Orthorhombic In3P2As from first principles

The starting structure is that of InP (Fm-3m), with 1/3 of the P replaced by As in one ordered arrangement.

Method
We optimised the atoms and lattice with plane-wave r2SCAN in VASP, keeping the symmetry. We then ran the hybrid HSE06 (VASP) and RPA@r2SCAN (VASP) on the result. For comparison we relaxed it with PBEsol (VASP).

Computing times, on virtual CPUs of a shared Intel Xeon server
Method | k-points | One run
r2SCAN (VASP) | 9×9×9 | not given
r2SCAN (GPAW) | 9×9×9 | 6.7 min on 8 CPUs
PBEsol (VASP) | 9×9×9 | not given
rSCAN (VASP) | 9×9×9 | not given
mBEEF (VASP) | 9×9×9 | not given
HSE06 (VASP) | 8×8×8 | not given
RPA@r2SCAN (VASP) | n/a | not given
One run is the wall time to compute the 6-atom cell from scratch, at fixed geometry with those k-points, plus any analysis of its bands, orbitals and charges, which differs between methods. HSE06 (VASP) takes its exact exchange from every second k-point along each axis. The RPA's time for a cell covers about twenty starts of its program, on the primitive cell and several k-meshes, which count as one run.

A machine-learned potential finds that this structure, once disturbed, distorts and gains at least 39 meV per atom. The formation energy's elemental references include orthorhombic P. The RPA's numerical error is about 5 meV per atom in a crystal with a clear gap and 15 in one without, or at times three times that, so it doesn't resolve smaller differences. HSE06 tends to make a metal's bands too wide and its moments too large, so a GGA is often nearer to measurement. The density of states is a broadened average over interpolated bands, and can be 20% or more from the value at the Fermi level itself.

Structure
The crystal is orthorhombic (Immm). Its primitive cell in fractional coordinates:
a, b, c = 3.914, 5.573, 6.825 Å; α, β, γ = 114.1°, 106.67°, 90°
P 0.6658 0.1658 0.3317
P 0.3342 0.8342 0.6683
As 0 0.5 0
In 0 0 0
In 0.3259 0.3259 0.6517
In 0.6741 0.6741 0.3483

Properties
Formation energy (eV/atom): r2SCAN gives −0.107, PBEsol gives −0.032, RPA@r2SCAN gives −0.064
Volume per atom (Å³): r2SCAN gives 21.50, PBEsol gives 21.10
Density of states at E_F (states/eV per atom): r2SCAN gives 0.51, HSE06 gives 0.44, PBEsol gives 0.54

It has no band gap in r2SCAN, and the states at the Fermi level are mainly P p and As p. It has none in HSE06 either.

Stability
At 0 K, the machine-learned potential SevenNet-l3i5 finds it unstable, with imaginary vibration in a supercell of 48 atoms (down to 59i cm⁻¹).